Crystal record: Fe3CoCr8O16 (P-4m2)

The starting structure is that of MgFe3Cr8O16 (P-4m2), with Mg replaced by Co.

VASP relaxed the atoms and the lattice in PBE+U, with PBE PAW potentials (O, Cr_pv, Fe_pv, Co), a 520 eV cutoff, Gaussian smearing of 0.05 eV, U = 3.7 eV on Cr d, U = 5.3 eV on Fe d, U = 3.32 eV on Co d and 4×4×3 k-points along the computed cell's own vectors. r2SCAN was run once at that geometry, with no U, from the same starting spins. Its potential for Cr has the 3p shell in the core. The spins are collinear and spin–orbit coupling is left out, so no moment has an orbital part. An atom's moment is the part within a sphere round it, so the atoms' moments needn't add up to the cell's. In a test, such moments on V to Ni lay typically 0.2 to 0.4 μB from measured ordered moments. In a test, a search of spin orders like the one below ended with antiparallel spins for three in four known antiferromagnets, and with parallel ones for seven in eight ferromagnets.

Computing times, on virtual CPUs of a shared Intel Xeon server
Method | k-points | Work | Runs | Total CPU time
PBE+U (VASP) | 4×4×3 | 1 cell of 28 atoms, relaxed | 7 | 21 h
r2SCAN (VASP) | 4×4×3 | 1 cell of 28 atoms, fixed geometry | 1 | 2.5 h
A total includes any relaxation, mostly from another method's geometry, and further runs for band edges, spin states, other properties or references, whose cells and meshes can differ.

The PBE+U formation energy is against the pure elements, each relaxed by the same method but with no U on Cr, Fe or Co. It includes the fitted corrections of Wang et al. (2021) that the Materials Project uses: −0.687 eV for each O, −1.999 eV for each Cr, −2.256 eV for each Fe and −1.638 eV for each Co. In a test on known compounds, such values lay typically 0.05 eV per atom from measured enthalpies, and over 0.18 in one case of ten. It doesn't show whether the crystal is stable against other compounds.

The crystal is tetragonal (P-4m2). Its 28-atom cell in JSON:
{"lattice_angstrom": [[6.0377, 0.0, 0.0], [0.0, 6.0377, 0.0], [0.0, 0.0, 8.4904]], "species": ["O", "O", "O", "O", "O", "O", "O", "O", "O", "O", "O", "O", "O", "O", "O", "O", "Cr", "Cr", "Cr", "Cr", "Cr", "Cr", "Cr", "Cr", "Fe", "Fe", "Fe", "Co"], "fractional": [[0.724, 0.0, 0.1389], [0.2268, 0.5, 0.6346], [0.276, 0.0, 0.1389], [0.7732, 0.5, 0.6346], [0.5, 0.7732, 0.3654], [0.0, 0.276, 0.8611], [0.5, 0.2268, 0.3654], [0.0, 0.724, 0.8611], [0.2763, 0.5, 0.1128], [0.7772, 0.0, 0.6139], [0.7237, 0.5, 0.1128], [0.2228, 0.0, 0.6139], [0.5, 0.7237, 0.8872], [0.0, 0.2228, 0.3861], [0.5, 0.2763, 0.8872], [0.0, 0.7772, 0.3861], [0.2507, 0.0, 0.3765], [0.7495, 0.5, 0.8739], [0.7493, 0.0, 0.3765], [0.2505, 0.5, 0.8739], [0.5, 0.2505, 0.1261], [0.0, 0.7493, 0.6235], [0.5, 0.7495, 0.1261], [0.0, 0.2507, 0.6235], [0.0, 0.0, 0.0], [0.5, 0.0, 0.7504], [0.0, 0.5, 0.2496], [0.5, 0.5, 0.5]]}

Spin moments in μB, in the same order of atoms:
PBE+U: −0.05 −0.07 −0.05 −0.07 −0.07 −0.05 −0.07 −0.05 −0.05 −0.05 −0.05 −0.05 −0.05 −0.05 −0.05 −0.05 2.94 2.95 2.94 2.95 2.95 2.94 2.95 2.94 −3.70 −3.70 −3.70 −2.67
r2SCAN: −0.06 −0.06 −0.06 −0.06 −0.06 −0.06 −0.06 −0.06 −0.06 −0.06 −0.06 −0.06 −0.06 −0.06 −0.06 −0.06 2.89 2.91 2.89 2.91 2.91 2.89 2.91 2.89 −3.57 −3.59 −3.59 −2.59

Property | Method and value
Net spin moment of the 28-atom cell | PBE+U gives 9.00 μB, r2SCAN gives 8.99 μB
Formation energy | PBE+U gives −2.164 eV/atom
Volume | PBE+U gives 11.05 Å³ per atom

In PBE+U the state given has antiparallel spins that don't cancel, and a gap at the computed k-points. Its spins started with sizes of 4 μB on Cr, 5 μB on Fe and 4 μB on Co. The crystal was first relaxed from a start with parallel spins, and two other patterns of signs were then tried at that geometry. The lower lay 115 meV per atom of Co, Cr or Fe below the first state, so it was relaxed in its turn and is the one given. The first had parallel spins, with a net moment of 39.00 μB for this cell. An order that wasn't tried may lie lower. The relaxation kept the symmetry of the atoms and their starting spins. Any distortions of under 0.02 Å were then averaged out.